Relaxed structures: Zr6Fe7

Films of Zr6Fe7 with (10-11) faces were cut to different thicknesses. Each has the bulk's composition, and bare surfaces. The in-plane lattice was held at the bulk's, and all atoms relaxed.

The (10-11) surface of Zr6Fe7 (R-3m), 4.2 Å film, spin-polarized, relaxed in PBEsol:
13
Lattice="4.9379 0 0 -2.4689 9.4173 0 0 0 16.7944" pbc="T T F"
Zr 2.469 5.829 6.484
Fe 0 7.274 6.695
Zr 2.469 8.912 6.997
Zr 0 4.129 7.625
Fe 1.233 1.621 8.363
Fe 3.705 1.621 8.363
Fe -1.236 6.502 8.431
Fe 1.236 6.502 8.431
Fe 0 8.77 8.397
Zr 2.469 3.994 9.169
Zr 2.469 8.628 9.798
Fe 2.469 0.848 10.099
Zr 0 2.293 10.311

The (10-11) surface of Zr6Fe7 (R-3m), 8.5 Å film, spin-polarized, relaxed in PBEsol:
26
Lattice="4.9379 0 0 -2.4689 9.4173 0 0 0 21.0216" pbc="T T F"
Zr 2.469 5.836 6.637
Fe 0 7.132 6.861
Zr 2.469 8.83 6.955
Zr 0 4.121 7.601
Fe 1.223 1.486 8.134
Fe 3.715 1.486 8.134
Fe 0 8.835 8.421
Fe -1.255 6.685 8.751
Fe 1.255 6.685 8.751
Zr 2.469 3.927 9.029
Zr 2.469 8.959 9.892
Fe 2.469 1.142 10.184
Zr 0 2.364 10.381
Zr 0 5.111 10.641
Fe 2.469 6.334 10.838
Zr 0 7.934 11.13
Zr 2.469 3.548 11.993
Fe 1.255 0.79 12.27
Fe 3.682 0.79 12.27
Fe 2.469 8.057 12.601
Fe -1.223 5.989 12.888
Fe 1.223 5.989 12.888
Zr 0 3.354 13.421
Zr 0 8.062 14.067
Fe 0 0.343 14.16
Zr 2.469 1.639 14.385

The (10-11) surface of Zr6Fe7 (R-3m), 12.7 Å film, spin-polarized, relaxed in PBEsol:
39
Lattice="4.9379 0 0 -2.4689 9.4173 0 0 0 25.2488" pbc="T T F"
Zr 2.469 5.835 6.637
Fe 0 7.115 6.88
Zr 2.469 8.808 6.969
Zr 0 4.151 7.593
Fe 1.235 1.463 8.114
Fe 3.703 1.463 8.114
Fe 0 8.811 8.438
Fe -1.259 6.679 8.775
Fe 1.259 6.679 8.775
Zr 2.469 3.936 9.021
Zr 2.469 8.934 9.908
Fe 2.469 1.126 10.176
Zr 0 2.36 10.293
Zr 0 5.14 10.642
Fe 2.469 6.335 10.899
Zr 0 7.916 11.163
Zr 2.469 3.519 11.916
Fe 1.232 0.808 12.256
Fe 3.706 0.808 12.256
Fe 2.469 8.123 12.624
Fe -1.237 6.02 12.993
Fe 1.237 6.02 12.993
Zr 0 3.309 13.332
Zr 0 8.33 14.085
Fe 0 0.492 14.35
Zr 2.469 1.688 14.607
Zr 2.469 4.468 14.956
Fe 0 5.702 15.073
Zr 2.469 7.311 15.341
Zr 0 2.892 16.228
Fe 1.21 0.149 16.474
Fe 3.728 0.149 16.474
Fe 0 7.435 16.811
Fe -1.234 5.365 17.134
Fe 1.234 5.365 17.134
Zr 2.469 2.677 17.656
Zr 2.469 7.438 18.28
Fe 0 9.131 18.368
Zr 0 0.993 18.612
